Trigonal Al7N4P3 from first principles

Al7N4P3 was derived from Ga7N4P3 (R3m; itself made from GaN by substitution) by replacing Ga by Al.

Structure relaxed by PBEsol in the program VASP. Relaxed separately: the machine-learned potential PET-MAD-S 1.6.

Computing times, on virtual CPUs of a shared server
Method | k-points | One run
PBEsol (VASP) | 10×10×10 | 3.2 min on 8 CPUs
PET-MAD-S 1.6 | n/a | under 1 s on 1 CPU
One run is the wall time to compute the 14-atom cell from scratch, at fixed geometry with those k-points, plus any analysis of its bands, orbitals and charges, which differs between methods.

The density of states is a broadened average over interpolated bands, and can be 20% or more from the value at the Fermi level itself. The formation energy's elemental references include orthorhombic P.

The crystal is trigonal, R3m (No. 160, hexagonal axes), with a = 3.374 Å, c = 60.258 Å. Its sites are N 3a (0, 0, 0.6754), 3a (0, 0, 0.3825), 3a (0, 0, 0.2607), 3a (0, 0, 0.9680); P 3a (0, 0, 0.0990), 3a (0, 0, 0.8225), 3a (0, 0, 0.5461); Al 3a (0, 0, 0.9995), 3a (0, 0, 0.7068), 3a (0, 0, 0.4139), 3a (0, 0, 0.1374), 3a (0, 0, 0.8610), 3a (0, 0, 0.5851), 3a (0, 0, 0.2923).

Method | Formation energy (eV/atom) | Volume per atom (Å³) | Bulk modulus (GPa) | Density of states within 0.4 eV of E_F (states/eV per atom)
PBEsol | −0.781 | 14.14 | n/a | 0.11
PET-MAD-S 1.6 | −0.912 | 14.13 | 131 | n/a

It has no band gap in PBEsol.

At 0 K, PET-MAD-S 1.6 finds no imaginary vibration in a supercell of 56 atoms.